Relaxed structures: Sc3Ga

The amount of Si in Sc3Ga was varied, by putting it in place of one Ga atom in cells of 32 and 16 atoms. In each cell the atoms and the lattice relaxed.

Sc3Ga (Pm-3m), relaxed in WC (ABINIT):
{"group": "Pm-3m", "cell": {"a": 4.323}, "sites": [["Ga", "1a", 0, 0, 0], ["Sc", "3c", 0, 0.5, 0.5]]}

Sc3Ga (Pm-3m), relaxed in LAK (VASP):
{"group": "Pm-3m", "cell": {"a": 4.438}, "sites": [["Ga", "1a", 0, 0, 0], ["Sc", "3c", 0, 0.5, 0.5]]}

Sc3Ga (Pm-3m), relaxed in HSE06 (our DFT code):
{"group": "Pm-3m", "cell": {"a": 4.409}, "sites": [["Ga", "1a", 0, 0, 0], ["Sc", "3c", 0, 0.5, 0.5]]}

Si substituting for Ga in Sc3Ga (Pm-3m), 12.5% Si, relaxed in r2SCAN (our DFT code):
{"group": "Pm-3m", "cell": {"a": 8.733}, "sites": [["Ga", "1b", 0.5, 0.5, 0.5], ["Ga", "3c", 0, 0.5, 0.5], ["Ga", "3d", 0, 0, 0.5], ["Sc", "12i", 0, 0.246, 0.246], ["Sc", "12j", 0.2502, 0.2502, 0.5], ["Si", "1a", 0, 0, 0]]}

Si substituting for Ga in Sc3Ga (Pm-3m), 12.5% Si, relaxed in PBEsol (our DFT code):
{"group": "Pm-3m", "cell": {"a": 8.623}, "sites": [["Ga", "1b", 0.5, 0.5, 0.5], ["Ga", "3c", 0, 0.5, 0.5], ["Ga", "3d", 0, 0, 0.5], ["Sc", "12i", 0, 0.2466, 0.2466], ["Sc", "12j", 0.25, 0.25, 0.5], ["Si", "1a", 0, 0, 0]]}

Si substituting for Ga in Sc3Ga (Pm-3m), 12.5% Si, relaxed in HSE06 (our DFT code):
{"group": "Pm-3m", "cell": {"a": 8.786}, "sites": [["Ga", "1b", 0.5, 0.5, 0.5], ["Ga", "3c", 0, 0.5, 0.5], ["Ga", "3d", 0, 0, 0.5], ["Sc", "12i", 0, 0.2446, 0.2446], ["Sc", "12j", 0.2507, 0.2507, 0.5], ["Si", "1a", 0, 0, 0]]}

Si substituting for Ga in Sc3Ga (Pm-3m), 25% Si, relaxed in r2SCAN (our DFT code):
{"group": "Im-3m", "cell": {"a": 8.712}, "sites": [["Ga", "6b", 0, 0, 0.5], ["Sc", "24h", 0, 0.2464, 0.2464], ["Si", "2a", 0, 0, 0]]}

Si substituting for Ga in Sc3Ga (Pm-3m), 25% Si, relaxed in PBEsol (our DFT code):
{"group": "Im-3m", "cell": {"a": 8.602}, "sites": [["Ga", "6b", 0, 0, 0.5], ["Sc", "24h", 0, 0.2469, 0.2469], ["Si", "2a", 0, 0, 0]]}

Si substituting for Ga in Sc3Ga (Pm-3m), 25% Si, relaxed in WC (ABINIT):
{"group": "Im-3m", "cell": {"a": 8.608}, "sites": [["Ga", "6b", 0, 0, 0.5], ["Sc", "24h", 0, 0.247, 0.247], ["Si", "2a", 0, 0, 0]]}

Si substituting for Ga in Sc3Ga (Pm-3m), 25% Si, relaxed in LAK (VASP):
{"group": "Im-3m", "cell": {"a": 8.823}, "sites": [["Ga", "6b", 0, 0, 0.5], ["Sc", "24h", 0, 0.2461, 0.2461], ["Si", "2a", 0, 0, 0]]}

Si substituting for Ga in Sc3Ga (Pm-3m), 25% Si, relaxed in HSE06 (our DFT code):
{"group": "Im-3m", "cell": {"a": 8.765}, "sites": [["Ga", "6b", 0, 0, 0.5], ["Sc", "24h", 0, 0.2458, 0.2458], ["Si", "2a", 0, 0, 0]]}
